Relaxed structures: TiRuRhAl

In TiRuRhAl, every Rh atom was replaced by Ni or Pt. Each began in the structure of TiRuRhAl, and the atoms and the lattice relaxed within its symmetry.

TiRuRhAl (F-43m), relaxed in MS2 (VASP):
{"group": "F-43m", "cell": {"a": 6.032}, "sites": [["Al", "4b", 0, 0, 0.5], ["Rh", "4d", 0.25, 0.25, 0.75], ["Ru", "4c", 0.25, 0.25, 0.25], ["Ti", "4a", 0, 0, 0]]}

TiRuNiAl (F-43m), relaxed in LDA (Quantum ESPRESSO):
{"group": "F-43m", "cell": {"a": 5.884}, "sites": [["Al", "4b", 0, 0, 0.5], ["Ni", "4d", 0.25, 0.25, 0.75], ["Ru", "4c", 0.25, 0.25, 0.25], ["Ti", "4a", 0, 0, 0]]}

TiRuNiAl (F-43m), relaxed in MS2 (VASP):
{"group": "F-43m", "cell": {"a": 5.946}, "sites": [["Al", "4b", 0, 0, 0.5], ["Ni", "4d", 0.25, 0.25, 0.75], ["Ru", "4c", 0.25, 0.25, 0.25], ["Ti", "4a", 0, 0, 0]]}

TiRuPtAl (F-43m), unstable to distortion according to a learned potential, relaxed in PBEsol (VASP):
{"group": "F-43m", "cell": {"a": 6.1}, "sites": [["Al", "4b", 0, 0, 0.5], ["Pt", "4d", 0.25, 0.25, 0.75], ["Ru", "4c", 0.25, 0.25, 0.25], ["Ti", "4a", 0, 0, 0]]}

TiRuPtAl (F-43m), unstable to distortion according to a learned potential, relaxed in LDA (Quantum ESPRESSO):
{"group": "F-43m", "cell": {"a": 6.053}, "sites": [["Al", "4b", 0, 0, 0.5], ["Pt", "4d", 0.25, 0.25, 0.75], ["Ru", "4c", 0.25, 0.25, 0.25], ["Ti", "4a", 0, 0, 0]]}

TiRuPtAl (F-43m), unstable to distortion according to a learned potential, relaxed in MS2 (VASP):
{"group": "F-43m", "cell": {"a": 6.108}, "sites": [["Al", "4b", 0, 0, 0.5], ["Pt", "4d", 0.25, 0.25, 0.75], ["Ru", "4c", 0.25, 0.25, 0.25], ["Ti", "4a", 0, 0, 0]]}

TiRuNiAl (F-43m), held on the lattice of TiRuRhAl, spin-polarized, relaxed in r2SCAN (VASP):
{"group": "F-43m", "cell": {"a": 6.051}, "sites": [["Al", "4b", 0, 0, 0.5], ["Ni", "4d", 0.25, 0.25, 0.75], ["Ru", "4c", 0.25, 0.25, 0.25], ["Ti", "4a", 0, 0, 0]]}

TiRuNiAl (F-43m), held on the lattice of TiRuRhAl, spin-polarized, relaxed in PBEsol (VASP):
{"group": "F-43m", "cell": {"a": 6.021}, "sites": [["Al", "4b", 0, 0, 0.5], ["Ni", "4d", 0.25, 0.25, 0.75], ["Ru", "4c", 0.25, 0.25, 0.25], ["Ti", "4a", 0, 0, 0]]}

TiRuNiAl (F-43m), held on the lattice of TiRuRhAl, spin-polarized, relaxed in LDA (Quantum ESPRESSO):
{"group": "F-43m", "cell": {"a": 5.977}, "sites": [["Al", "4b", 0, 0, 0.5], ["Ni", "4d", 0.25, 0.25, 0.75], ["Ru", "4c", 0.25, 0.25, 0.25], ["Ti", "4a", 0, 0, 0]]}

TiRuNiAl (F-43m), held on the lattice of TiRuRhAl, spin-polarized, relaxed in MS2 (VASP):
{"group": "F-43m", "cell": {"a": 6.032}, "sites": [["Al", "4b", 0, 0, 0.5], ["Ni", "4d", 0.25, 0.25, 0.75], ["Ru", "4c", 0.25, 0.25, 0.25], ["Ti", "4a", 0, 0, 0]]}
